Relaxed structures: OsO2

Hydrostatic pressure was applied to OsO2. The atoms and the lattice relaxed at each pressure.

OsO2 (P42/mnm), relaxed in PBE (GPAW):
{"group": "P4_2/mnm", "cell": {"a": 4.501, "c": 3.195}, "sites": [["O", "4f", 0.192, 0.808, 0.5], ["Os", "2a", 0, 0, 0]]}

OsO2 (P42/mnm), at 2.5 GPa, relaxed in PBEsol (VASP):
{"group": "P4_2/mnm", "cell": {"a": 4.456, "c": 3.189}, "sites": [["O", "4f", 0.191, 0.809, 0.5], ["Os", "2a", 0, 0, 0]]}

OsO2 (P42/mnm), at 2.5 GPa, relaxed in PBE (GPAW):
{"group": "P4_2/mnm", "cell": {"a": 4.484, "c": 3.19}, "sites": [["O", "4f", 0.1919, 0.8081, 0.5], ["Os", "2a", 0, 0, 0]]}

OsO2 (P42/mnm), at 5 GPa, relaxed in PBEsol (VASP):
{"group": "P4_2/mnm", "cell": {"a": 4.441, "c": 3.186}, "sites": [["O", "4f", 0.1909, 0.8091, 0.5], ["Os", "2a", 0, 0, 0]]}

OsO2 (P42/mnm), at 5 GPa, relaxed in PBE (GPAW):
{"group": "P4_2/mnm", "cell": {"a": 4.468, "c": 3.186}, "sites": [["O", "4f", 0.1917, 0.8083, 0.5], ["Os", "2a", 0, 0, 0]]}

OsO2 (P42/mnm), at 7.5 GPa, relaxed in PBEsol (VASP):
{"group": "P4_2/mnm", "cell": {"a": 4.427, "c": 3.182}, "sites": [["O", "4f", 0.1907, 0.8093, 0.5], ["Os", "2a", 0, 0, 0]]}

OsO2 (P42/mnm), at 7.5 GPa, relaxed in PBE (GPAW):
{"group": "P4_2/mnm", "cell": {"a": 4.452, "c": 3.182}, "sites": [["O", "4f", 0.1916, 0.8084, 0.5], ["Os", "2a", 0, 0, 0]]}

OsO2 (P42/mnm), at 7.5 GPa, relaxed in r2SCAN (VASP):
{"group": "P4_2/mnm", "cell": {"a": 4.44, "c": 3.195}, "sites": [["O", "4f", 0.1915, 0.8085, 0.5], ["Os", "2a", 0, 0, 0]]}
